Relaxed structures: ZnMn2Se4

One point defect at a time was put into ZnMn2Se4: Zn vacancy; Mn-on-Zn antisite. The perfect cell has 28 atoms. Its lattice was held, and the atoms relaxed.

ZnMn2Se4 (I41/amd), spin-polarized, relaxed in PBE (VASP):
{"group": "I4_1/amd", "origin": 2, "cell": {"a": 7.557, "c": 10.687}, "sites": [["Mn", "8c", 0, 0, 0], ["Se", "16h", 0, 0.0181, 0.7592], ["Zn", "4b", 0, 0.25, 0.375]]}

A neutral Zn vacancy in ZnMn2Se4 (I41/amd), 28-atom cell, spin-polarized, relaxed in PBE (VASP):
{"group": "P-4m2", "cell": {"a": 7.557, "c": 10.687}, "sites": [["Mn", "4j", 0, 0.2607, 0.8724], ["Mn", "4k", 0.2487, 0.5, 0.6293], ["Se", "4j", 0, 0.2277, 0.1143], ["Se", "4j", 0, 0.2682, 0.633], ["Se", "4k", 0.2317, 0.5, 0.8663], ["Se", "4k", 0.2687, 0.5, 0.385], ["Zn", "1d", 0, 0, 0.5], ["Zn", "2g", 0, 0.5, 0.247]]}

A neutral Mn-on-Zn antisite in ZnMn2Se4 (I41/amd), 28-atom cell, spin-polarized, relaxed in PBE (VASP):
{"group": "P-4m2", "cell": {"a": 7.557, "c": 10.687}, "sites": [["Mn", "1b", 0.5, 0.5, 0], ["Mn", "4j", 0, 0.2471, 0.874], ["Mn", "4k", 0.2491, 0.5, 0.6231], ["Se", "4j", 0, 0.2329, 0.116], ["Se", "4j", 0, 0.268, 0.6336], ["Se", "4k", 0.2323, 0.5, 0.8656], ["Se", "4k", 0.2682, 0.5, 0.384], ["Zn", "1d", 0, 0, 0.5], ["Zn", "2g", 0, 0.5, 0.251]]}
